Crystal record: ScMoC2 (P63/mmc)

ScMoC2 was modelled from ScCrC2 (P63/mmc) by replacing Cr by Mo.

Structure relaxed by PBEsol in the program VASP. Relaxed separately: the machine-learned potential PET-OMat-S.

Computing times, on virtual CPUs of a shared server
Method | k-points | One run
PBEsol (VASP) | 13×13×4 | 86 s on 1 CPU
PET-OMat-S | n/a | under 1 s on 1 CPU
One run is the wall time to compute the 8-atom cell from scratch, at fixed geometry with those k-points, plus any analysis of its bands, orbitals and charges, which differs between methods.

The density of states is a broadened average over interpolated bands, and can be 20% or more from the value at the Fermi level itself. The formation energy's elemental references include diamond-cubic C.

The crystal is hexagonal, P63/mmc (No. 194), with a = 3.107 Å, c = 10.399 Å. Its sites are C 4f (2/3, 1/3, 0.1349); Sc 2a (0, 0, 0); Mo 2c (1/3, 2/3, 1/4).

Property | PBEsol | PET-OMat-S
Formation energy (eV/atom) | −0.453 | −0.474
Volume per atom (Å³) | 10.86 | 11.11
Bulk modulus (GPa) | n/a | 220
Density of states at E_F (states/eV per atom) | 0.62 | n/a

It has no band gap in PBEsol, and the states at the Fermi level are mainly Mo d and C p.

At 0 K, PET-OMat-S finds no imaginary vibration in a supercell of 32 atoms.